Relaxed structures: SnSi7C8

In SnSi7C8, one C atom in 24 (site 1 of 4) was replaced by B, N or Ge. All runs used one cell of 48 atoms, in which the atoms and the lattice relaxed.

SnSi7C8 (C2), relaxed in r2SCAN:
{"group": "C2", "cell": {"a": 9.912, "b": 4.443, "c": 8.879, "beta": 116.57}, "sites": [["C", "4c", 0.1226, 0.3684, 0.4359], ["C", "4c", 0.1242, 0.8738, 0.6843], ["C", "4c", 0.1351, 0.8507, 0.2079], ["C", "4c", 0.1368, 0.4076, 0.9312], ["Si", "2b", 0, 0.1224, 0.5], ["Si", "4c", 0.0005, 0.625, 0.7432], ["Si", "4c", 0.247, 0.1294, 0.8696], ["Si", "4c", 0.2472, 0.6205, 0.6194], ["Sn", "2a", 0, 0.127, 0]]}

SnSi7C8 (C2), relaxed in PBEsol:
{"group": "C2", "cell": {"a": 9.908, "b": 4.441, "c": 8.875, "beta": 116.57}, "sites": [["C", "4c", 0.1226, 0.3683, 0.4359], ["C", "4c", 0.1243, 0.8737, 0.6843], ["C", "4c", 0.1352, 0.8508, 0.2081], ["C", "4c", 0.1369, 0.4076, 0.9313], ["Si", "2b", 0, 0.1225, 0.5], ["Si", "4c", 0.0005, 0.625, 0.7432], ["Si", "4c", 0.2469, 0.129, 0.8694], ["Si", "4c", 0.2471, 0.6209, 0.6192], ["Sn", "2a", 0, 0.1268, 0]]}

SnSi7C8 (C2), relaxed in r2SCAN+D3(BJ)-ATM:
{"group": "C2", "cell": {"a": 9.888, "b": 4.432, "c": 8.858, "beta": 116.57}, "sites": [["C", "4c", 0.1226, 0.3683, 0.4359], ["C", "4c", 0.1243, 0.8738, 0.6843], ["C", "4c", 0.1351, 0.8507, 0.208], ["C", "4c", 0.1369, 0.4076, 0.9312], ["Si", "2b", 0, 0.1224, 0.5], ["Si", "4c", 0.0005, 0.625, 0.7432], ["Si", "4c", 0.247, 0.1294, 0.8695], ["Si", "4c", 0.2472, 0.6205, 0.6194], ["Sn", "2a", 0, 0.127, 0]]}

Ge substituting for C (site 1 of 4) in SnSi7C8 (C2), 1 in 24, relaxed in r2SCAN:
48
Lattice="5.0107 6.7399 -0.0027 -5.0116 6.7405 0.0059 -4.0158 0.0022 8.0269" pbc="T T T"
Sn 0.007 9.566 0.056
C 3.365 8.563 0.536
C -1.653 10.827 0.563
C -1.625 6.329 0.657
Si 1.996 7.31 0.994
Si -3 5.084 1.064
Si -3.015 9.614 1.09
C 0.512 3.871 1.658
C -4.492 6.073 1.668
C 0.529 8.288 1.675
Si -1.019 2.839 2.024
Si -1.015 7.299 2.124
Si -1.036 11.812 2.055
C 2.476 6.177 2.448
C -2.501 3.929 2.53
C -2.509 8.429 2.548
Si 1.006 5.049 3.049
Si -4.001 7.28 3.044
Si 0.999 9.524 3.024
C -0.512 1.694 3.431
C -0.506 10.607 3.44
C -0.487 6.149 3.533
Si -2.074 0.691 3.797
Si -1.963 5.042 4.008
Si -2.009 9.537 4.017
C -3.42 6.147 4.496
C 1.483 8.434 4.503
C -3.551 10.586 4.504
Si -4.81 4.877 4.897
Si -0.013 7.282 4.986
Si -5.049 9.5 4.96
C -1.506 3.911 5.494
Ge -6.499 6.171 5.505
C -1.508 8.427 5.491
Si -2.949 2.776 5.986
Si -2.982 7.307 5.959
Si -3.194 11.646 6.023
C -4.487 3.757 6.377
C 0.392 6.066 6.392
C -4.504 8.363 6.392
Si -1.07 5.076 6.991
Si -1.017 9.563 6.975
Si -5.962 7.466 7.212
C -2.411 6.322 7.449
C -2.38 10.793 7.515
C -7.384 8.621 7.556
Sn -4.006 0.57 8.025
Sn -4.043 5.078 8.009
